Relaxed structures: Al2B3N5

In Al2B3N5, every Al atom was replaced by Sc, In or Sb. Each began in the structure of Al2B3N5, and the atoms and the lattice relaxed within its symmetry.

Al2B3N5 (I-4m2), relaxed in r2SCAN (VASP):
{"group": "I-4m2", "cell": {"a": 2.744, "c": 20.082}, "sites": [["Al", "4e", 0, 0, 0.1906], ["B", "2a", 0, 0, 0], ["B", "4e", 0, 0, 0.4127], ["N", "2c", 0, 0.5, 0.25], ["N", "4f", 0, 0.5, 0.0434], ["N", "4f", 0, 0.5, 0.6306]]}

Al2B3N5 (I-4m2), relaxed in PBEsol (VASP):
{"group": "I-4m2", "cell": {"a": 2.739, "c": 20.123}, "sites": [["Al", "4e", 0, 0, 0.1903], ["B", "2a", 0, 0, 0], ["B", "4e", 0, 0, 0.4131], ["N", "2c", 0, 0.5, 0.25], ["N", "4f", 0, 0.5, 0.0432], ["N", "4f", 0, 0.5, 0.6297]]}

Al2B3N5 (I-4m2), relaxed in revTPSS (VASP):
{"group": "I-4m2", "cell": {"a": 2.748, "c": 20.157}, "sites": [["Al", "4e", 0, 0, 0.3096], ["B", "2b", 0, 0, 0.5], ["B", "4e", 0, 0, 0.0869], ["N", "2d", 0, 0.5, 0.75], ["N", "4f", 0, 0.5, 0.13], ["N", "4f", 0, 0.5, 0.5432]]}

Al2B3N5 (I-4m2), relaxed in SCAN+rVV10 (VASP):
{"group": "I-4m2", "cell": {"a": 2.737, "c": 20.05}, "sites": [["Al", "4e", 0, 0, 0.1907], ["B", "2a", 0, 0, 0], ["B", "4e", 0, 0, 0.4127], ["N", "2c", 0, 0.5, 0.25], ["N", "4f", 0, 0.5, 0.0434], ["N", "4f", 0, 0.5, 0.6306]]}

Sc2B3N5 (I-4m2), unstable to distortion according to a learned potential, relaxed in PBEsol (VASP):
{"group": "I-4m2", "cell": {"a": 2.814, "c": 21.779}, "sites": [["B", "2a", 0, 0, 0], ["B", "4e", 0, 0, 0.4208], ["N", "2c", 0, 0.5, 0.25], ["N", "4f", 0, 0.5, 0.0391], ["N", "4f", 0, 0.5, 0.6176], ["Sc", "4e", 0, 0, 0.1848]]}

Sc2B3N5 (I-4m2), unstable to distortion according to a learned potential, relaxed in SCAN+rVV10 (VASP):
{"group": "I-4m2", "cell": {"a": 2.823, "c": 21.813}, "sites": [["B", "2a", 0, 0, 0], ["B", "4e", 0, 0, 0.4208], ["N", "2c", 0, 0.5, 0.25], ["N", "4f", 0, 0.5, 0.0391], ["N", "4f", 0, 0.5, 0.6177], ["Sc", "4e", 0, 0, 0.1848]]}

In2B3N5 (I-4m2), unstable to distortion according to a learned potential, relaxed in PBEsol (VASP):
{"group": "I-4m2", "cell": {"a": 2.84, "c": 22.313}, "sites": [["B", "2a", 0, 0, 0], ["B", "4e", 0, 0, 0.423], ["In", "4e", 0, 0, 0.1826], ["N", "2c", 0, 0.5, 0.25], ["N", "4f", 0, 0.5, 0.0381], ["N", "4f", 0, 0.5, 0.6128]]}

In2B3N5 (I-4m2), unstable to distortion according to a learned potential, relaxed in SCAN+rVV10 (VASP):
{"group": "I-4m2", "cell": {"a": 2.842, "c": 22.32}, "sites": [["B", "2a", 0, 0, 0], ["B", "4e", 0, 0, 0.4228], ["In", "4e", 0, 0, 0.183], ["N", "2c", 0, 0.5, 0.25], ["N", "4f", 0, 0.5, 0.0382], ["N", "4f", 0, 0.5, 0.6133]]}

Sb2B3N5 (I-4m2), unstable to distortion according to a learned potential, relaxed in PBEsol (VASP):
{"group": "I-4m2", "cell": {"a": 2.79, "c": 23.821}, "sites": [["B", "2a", 0, 0, 0], ["B", "4e", 0, 0, 0.4274], ["N", "2c", 0, 0.5, 0.25], ["N", "4f", 0, 0.5, 0.0359], ["N", "4f", 0, 0.5, 0.6061], ["Sb", "4e", 0, 0, 0.1796]]}

Sb2B3N5 (I-4m2), unstable to distortion according to a learned potential, relaxed in revTPSS (VASP):
{"group": "I-4m2", "cell": {"a": 2.793, "c": 23.9}, "sites": [["B", "2a", 0, 0, 0], ["B", "4e", 0, 0, 0.4274], ["N", "2c", 0, 0.5, 0.25], ["N", "4f", 0, 0.5, 0.036], ["N", "4f", 0, 0.5, 0.6064], ["Sb", "4e", 0, 0, 0.1797]]}

Sb2B3N5 (I-4m2), unstable to distortion according to a learned potential, relaxed in SCAN+rVV10 (VASP):
{"group": "I-4m2", "cell": {"a": 2.789, "c": 23.871}, "sites": [["B", "2b", 0, 0, 0.5], ["B", "4e", 0, 0, 0.0726], ["N", "2d", 0, 0.5, 0.75], ["N", "4f", 0, 0.5, 0.1063], ["N", "4f", 0, 0.5, 0.5359], ["Sb", "4e", 0, 0, 0.3204]]}

Sb2B3N5 (I-4m2), held on the lattice of Al2B3N5, relaxed in r2SCAN (VASP):
{"group": "I-4m2", "cell": {"a": 2.744, "c": 20.082}, "sites": [["B", "2a", 0, 0, 0], ["B", "4e", 0, 0, 0.4296], ["N", "2c", 0, 0.5, 0.25], ["N", "4f", 0, 0.5, 0.0353], ["N", "4f", 0, 0.5, 0.6025], ["Sb", "4e", 0, 0, 0.1775]]}

Sb2B3N5 (I-4m2), held on the lattice of Al2B3N5, relaxed in PBEsol (VASP):
{"group": "I-4m2", "cell": {"a": 2.739, "c": 20.123}, "sites": [["B", "2a", 0, 0, 0], ["B", "4e", 0, 0, 0.4298], ["N", "2c", 0, 0.5, 0.25], ["N", "4f", 0, 0.5, 0.0352], ["N", "4f", 0, 0.5, 0.6021], ["Sb", "4e", 0, 0, 0.1772]]}

Sb2B3N5 (I-4m2), held on the lattice of Al2B3N5, relaxed in SCAN+rVV10 (VASP):
{"group": "I-4m2", "cell": {"a": 2.737, "c": 20.05}, "sites": [["B", "2a", 0, 0, 0], ["B", "4e", 0, 0, 0.4296], ["N", "2c", 0, 0.5, 0.25], ["N", "4f", 0, 0.5, 0.0353], ["N", "4f", 0, 0.5, 0.6024], ["Sb", "4e", 0, 0, 0.1774]]}
